YLuCl2Br4 (C2)

YLuCl2Br4 was built from YClBr2 (C2/m) by replacing 50% of the Y by Lu in an ordered pattern.

Method
Structure relaxed by r2SCAN+D3(BJ) in the program VASP. Also run on that structure: the hybrid HSE06+D3(BJ) (VASP). Relaxed separately: rev-vdW-DF2 (VASP).

Computing times, on virtual CPUs of a shared Intel Xeon server
Method | k-points | One run
r2SCAN+D3(BJ) (VASP) | 5×5×4 | 4.2 min on 4 CPUs
rev-vdW-DF2 (VASP) | 5×5×4 | 3.5 min on 4 CPUs
LAK (VASP) | 5×5×4 | 7.9 min on 2 CPUs
HLE17 (VASP) | 5×5×4 | 34 min on 2 CPUs
HSE12s (VASP) | 3×3×2 | 6.1 min on 8 CPUs
HSE06+D3(BJ) (VASP) | 3×3×2 | 6.3 min on 8 CPUs
HSE06+BSE (VASP) | 4×4×4 | 22 min on 16 CPUs
One run is the wall time to compute the 8-atom cell from scratch, at fixed geometry with those k-points, plus any analysis of its bands, orbitals and charges, which differs between methods. The time of a method with +BSE in its name includes its semilocal bands and screening, but not the run whose gap it borrows.

The formation energy's elemental references include the Br2 molecule.

Structure
The crystal is monoclinic (C2). Its primitive cell in extended XYZ format, in Å:
8
Lattice="3.5115 -5.9055 0.0262 3.5115 5.9055 0.0262 -2.3161 0 6.3101" pbc="T T T"
Cl 0.925 0.035 1.487
Cl 3.782 0.035 4.876
Br -0.051 2.021 4.764
Br 4.701 -2.054 1.603
Br 4.758 2.021 1.599
Br 0.005 -2.054 4.759
Lu 3.512 -3.962 0.026
Y 3.512 3.959 0.026

Properties
Band gap (eV): r2SCAN+D3(BJ) gives 4.38, HSE06+D3(BJ) gives 5.15, rev-vdW-DF2 gives 3.74
Formation energy (eV/atom): r2SCAN+D3(BJ) gives −2.431, rev-vdW-DF2 gives −2.234
Volume per atom (Å³): r2SCAN+D3(BJ) gives 32.80, rev-vdW-DF2 gives 32.49
Bulk modulus (GPa): r2SCAN+D3(BJ) gives 12, rev-vdW-DF2 gives 12
Harmonic-mean hole mass (m_e): r2SCAN+D3(BJ) gives 1.39
Shear modulus (GPa): r2SCAN+D3(BJ) gives 6, rev-vdW-DF2 gives 6

In r2SCAN+D3(BJ) the gap is nearly direct; the valence edge is mainly Br p; the conduction edge is mainly Y d and Lu d. HLE17 in the program VASP disagrees on the harmonic-mean hole mass, giving 1.87 m_e.

Stability
At 0 K, rev-vdW-DF2 finds no imaginary vibration at the zone centre.